Crystal record: HgSnSeTe (P-6m2)

HgSnSeTe was modelled from CdSnSeTe (P-6m2; itself made from GaSe by substitution) by replacing Cd by Zn, then replacing Zn by Hg.

We optimised the atoms and lattice with plane-wave r2SCAN+D3(BJ) in VASP, keeping the symmetry. We then ran the hybrid PBE0 (PySCF) on the result.

Computing times, on virtual CPUs of a shared Intel Xeon server
Method | k-points | One run
r2SCAN+D3(BJ) (VASP) | 9×9×2 | not given
r2SCAN+D3(BJ) (GPAW) | 9×9×2 | 3.5 min on 8 CPUs
PBE0 (PySCF) | 5×5×1 | not given
One run is the wall time to compute the 8-atom cell from scratch, at fixed geometry with those k-points, plus any analysis of its bands, orbitals and charges, which differs between methods.

A machine-learned potential finds that this structure, once disturbed, distorts and gains at least 127 meV per atom. Spin-orbit coupling is left out of the properties listed below, though the crystal holds Hg and Te. A review of the runs doubts the band gap from PBE0 (PySCF), as the run may have ended in a false, metastable or unconverged electronic or spin state. A review of the runs doubts the band gap from PBE0 (PySCF), as the k-mesh, or the interpolation on it, may be too coarse.

Hexagonal, P-6m2 (No. 187), with a = 4.448 Å, c = 16.864 Å
Se 2i (2/3, 1/3, 0.1790)
Hg 2i (2/3, 1/3, 0.4087)
Sn 2g (0, 0, 0.1060)
Te 2h (1/3, 2/3, 0.3586)

Sn has 3 Se at 2.85 Å.

Band gap (eV): r2SCAN+D3(BJ) gives 0.00, PBE0 gives 0.55
Formation energy (eV/atom): r2SCAN+D3(BJ) gives −0.038
Volume per atom (Å³): r2SCAN+D3(BJ) gives 36.12

It has no band gap in r2SCAN+D3(BJ). Local-orbital LDA in the program CP2K has no result, as its relaxation didn't settle in 14 steps.